Relaxed structures: Pb5S3Te2

Biaxial strain was applied to Pb5S3Te2 in the (110) plane. Positive strain is tensile. Indices refer to the conventional cell of the ordered crystal (I4/mmm). On the cubic axes of the simpler crystal in which S and Te aren't told apart, (110) is of the type {100}. The atoms and the rest of the lattice relaxed, so that the only stress is the imposed one.

Pb5S3Te2 (I4/mmm), unstable to distortion according to a learned potential, relaxed in LAK (VASP):
{"group": "I4/mmm", "cell": {"a": 4.504, "c": 31.576}, "sites": [["Pb", "2a", 0, 0, 0], ["Pb", "4e", 0, 0, 0.1903], ["Pb", "4e", 0, 0, 0.4058], ["S", "2b", 0, 0, 0.5], ["S", "4e", 0, 0, 0.0951], ["Te", "4e", 0, 0, 0.3014]]}

Pb5S3Te2 (I4/mmm), unstable to distortion according to a learned potential, relaxed in rev-vdW-DF2 (CP2K):
{"group": "I4/mmm", "cell": {"a": 4.465, "c": 31.278}, "sites": [["Pb", "2a", 0, 0, 0], ["Pb", "4e", 0, 0, 0.1914], ["Pb", "4e", 0, 0, 0.4049], ["S", "2b", 0, 0, 0.5], ["S", "4e", 0, 0, 0.0957], ["Te", "4e", 0, 0, 0.2995]]}

Pb5S3Te2 (I4/mmm), -0.75% biaxial strain in the (110) plane, relaxed in LDA (VASP):
{"group": "Fmmm", "cell": {"a": 6.061, "b": 6.114, "c": 30.019}, "sites": [["Pb", "4a", 0, 0, 0], ["Pb", "8i", 0, 0, 0.1916], ["Pb", "8i", 0, 0, 0.4047], ["S", "4b", 0, 0, 0.5], ["S", "8i", 0, 0, 0.0959], ["Te", "8i", 0, 0, 0.299]]}

Pb5S3Te2 (I4/mmm), -0.75% biaxial strain in the (110) plane, relaxed in rev-vdW-DF2 (CP2K):
{"group": "Fmmm", "cell": {"a": 6.267, "b": 6.323, "c": 31.044}, "sites": [["Pb", "4a", 0, 0, 0], ["Pb", "8i", 0, 0, 0.1916], ["Pb", "8i", 0, 0, 0.4048], ["S", "4b", 0, 0, 0.5], ["S", "8i", 0, 0, 0.0958], ["Te", "8i", 0, 0, 0.2993]]}

Pb5S3Te2 (I4/mmm), +0.75% biaxial strain in the (110) plane, relaxed in LDA (VASP):
{"group": "Fmmm", "cell": {"a": 6.1, "b": 6.153, "c": 30.473}, "sites": [["Pb", "4a", 0, 0, 0], ["Pb", "8i", 0, 0, 0.1914], ["Pb", "8i", 0, 0, 0.4049], ["S", "4b", 0, 0, 0.5], ["S", "8i", 0, 0, 0.0958], ["Te", "8i", 0, 0, 0.2993]]}

Pb5S3Te2 (I4/mmm), +0.75% biaxial strain in the (110) plane, relaxed in rev-vdW-DF2 (CP2K):
{"group": "Fmmm", "cell": {"a": 6.306, "b": 6.362, "c": 31.513}, "sites": [["Pb", "4a", 0, 0, 0], ["Pb", "8i", 0, 0, 0.1912], ["Pb", "8i", 0, 0, 0.4051], ["S", "4b", 0, 0, 0.5], ["S", "8i", 0, 0, 0.0956], ["Te", "8i", 0, 0, 0.2997]]}

Pb5S3Te2 (I4/mmm), +1.5% biaxial strain in the (110) plane, relaxed in LDA (VASP):
{"group": "Fmmm", "cell": {"a": 6.092, "b": 6.199, "c": 30.7}, "sites": [["Pb", "4a", 0, 0, 0], ["Pb", "8i", 0, 0, 0.1912], ["Pb", "8i", 0, 0, 0.405], ["S", "4b", 0, 0, 0.5], ["S", "8i", 0, 0, 0.0957], ["Te", "8i", 0, 0, 0.2995]]}

Pb5S3Te2 (I4/mmm), +1.5% biaxial strain in the (110) plane, relaxed in LAK (VASP):
{"group": "Fmmm", "cell": {"a": 6.344, "b": 6.466, "c": 32.042}, "sites": [["Pb", "4a", 0, 0, 0], ["Pb", "8i", 0, 0, 0.1885], ["Pb", "8i", 0, 0, 0.4062], ["S", "4b", 0, 0, 0.5], ["S", "8i", 0, 0, 0.0947], ["Te", "8i", 0, 0, 0.3026]]}

Pb5S3Te2 (I4/mmm), +1.5% biaxial strain in the (110) plane, relaxed in rev-vdW-DF2 (CP2K):
{"group": "Fmmm", "cell": {"a": 6.297, "b": 6.409, "c": 31.748}, "sites": [["Pb", "4a", 0, 0, 0], ["Pb", "8i", 0, 0, 0.1909], ["Pb", "8i", 0, 0, 0.4052], ["S", "4b", 0, 0, 0.5], ["S", "8i", 0, 0, 0.0955], ["Te", "8i", 0, 0, 0.2999]]}

Pb5S3Te2 (I4/mmm), +1.5% biaxial strain in the (110) plane, other dimensions held, relaxed in LDA (VASP):
{"group": "Fmmm", "cell": {"a": 6.107, "b": 6.199, "c": 30.7}, "sites": [["Pb", "4a", 0, 0, 0], ["Pb", "8i", 0, 0, 0.1913], ["Pb", "8i", 0, 0, 0.405], ["S", "4b", 0, 0, 0.5], ["S", "8i", 0, 0, 0.0957], ["Te", "8i", 0, 0, 0.2996]]}

Pb5S3Te2 (I4/mmm), +1.5% biaxial strain in the (110) plane, other dimensions held, relaxed in rev-vdW-DF2 (CP2K):
{"group": "Fmmm", "cell": {"a": 6.314, "b": 6.409, "c": 31.748}, "sites": [["Pb", "4a", 0, 0, 0], ["Pb", "8i", 0, 0, 0.1909], ["Pb", "8i", 0, 0, 0.4052], ["S", "4b", 0, 0, 0.5], ["S", "8i", 0, 0, 0.0955], ["Te", "8i", 0, 0, 0.3]]}
